Relaxed structures: ZnTiAs2S8

Sheets with different numbers of (001) layers were taken from layered ZnTiAs2S8, stacked as in the bulk. Indices refer to the conventional cell of the ordered crystal (C2). Each sheet stands free in vacuum, and its atoms and in-plane lattice relaxed.

ZnTiAs2S8 (C2), relaxed in rev-vdW-DF2 (VASP):
{"group": "C2", "cell": {"a": 11.0, "b": 8.034, "c": 6.064, "beta": 91.02}, "sites": [["As", "4c", 0.2035, 0.2455, 0.1593], ["S", "4c", 0.0934, 0.7611, 0.7768], ["S", "4c", 0.1179, 0.4636, 0.2995], ["S", "4c", 0.1331, 0.1983, 0.8254], ["S", "4c", 0.1348, 0.0139, 0.315], ["Ti", "2a", 0, 0.9974, 0], ["Zn", "2a", 0, 0.5438, 0]]}

A sheet of ZnTiAs2S8 (C2), 1 layer, relaxed in r2SCAN+D3(BJ) (VASP):
12
Lattice="6.7759 0.0671 0 -1.9973 6.4752 0 0 0 16.8198" pbc="T T F"
S -0.938 5.507 6.475
S 3.575 2.813 6.607
S 0.274 2.201 7.099
As 5.357 3.665 7.427
S 2.64 6.133 7.388
Ti 0.007 0.009 8.41
Zn 2.167 2.967 8.41
S 5.039 4.381 9.432
As 1.861 6.218 9.393
S 2.013 0.93 9.721
S 1.592 4.261 10.213
S 5.532 0.782 10.345

A sheet of ZnTiAs2S8 (C2), 1 layer, relaxed in rev-vdW-DF2 (VASP):
12
Lattice="6.7903 0.0611 0 -2.0074 6.4871 0 0 0 16.8198" pbc="T T F"
S -0.944 5.544 6.467
S 3.56 2.812 6.582
S 0.294 2.169 7.055
As 5.374 3.656 7.418
S 2.647 6.145 7.375
Ti 0.014 0.019 8.41
Zn 2.163 2.961 8.41
S 5.048 4.391 9.445
As 1.848 6.231 9.402
S 1.977 0.94 9.765
S 1.596 4.246 10.238
S 5.569 0.787 10.352

A sheet of ZnTiAs2S8 (C2), 2 layers, relaxed in r2SCAN+D3(BJ) (VASP):
24
Lattice="6.7815 0.0472 0 -2.0179 6.4744 0 0 0 22.882" pbc="T T F"
S -0.951 5.498 6.441
S 3.575 2.781 6.581
S 0.269 2.2 7.066
S 2.632 6.104 7.344
As 5.353 3.638 7.401
Ti 0.015 0.006 8.37
Zn 2.161 2.961 8.379
As 1.842 6.21 9.345
S 5.032 4.358 9.407
S 2.016 0.928 9.688
S 1.575 4.259 10.172
S 5.538 0.776 10.285
S -0.859 5.449 12.597
S 3.664 2.733 12.71
S 0.357 2.14 13.194
As 5.442 3.581 13.537
S 2.707 6.056 13.475
Zn 2.25 2.896 14.503
Ti -1.931 6.427 14.512
S 5.1 4.301 15.538
As 1.924 6.143 15.481
S 2.101 0.863 15.816
S 1.648 4.188 16.301
S 5.613 0.704 16.441

A sheet of ZnTiAs2S8 (C2), 2 layers, relaxed in rev-vdW-DF2 (VASP):
24
Lattice="6.8015 0.0319 0 -2.0386 6.4889 0 0 0 22.882" pbc="T T F"
S -0.97 5.543 6.456
S 3.56 2.769 6.576
S 0.282 2.174 7.042
As 5.367 3.625 7.415
S 2.629 6.107 7.351
Ti 0.016 0.02 8.393
Zn 2.153 2.967 8.391
S 5.034 4.365 9.445
As 1.811 6.225 9.372
S 1.972 0.944 9.752
S 1.565 4.242 10.219
S 5.568 0.782 10.314
S -0.862 5.479 12.568
S 3.651 2.718 12.663
S 0.386 2.103 13.13
S 2.713 6.06 13.438
As 5.466 3.556 13.51
Zn 2.258 2.89 14.491
Ti -1.938 6.447 14.489
S 5.105 4.299 15.531
As 1.907 6.152 15.467
S 2.071 0.867 15.84
S 1.641 4.171 16.306
S 5.662 0.699 16.426
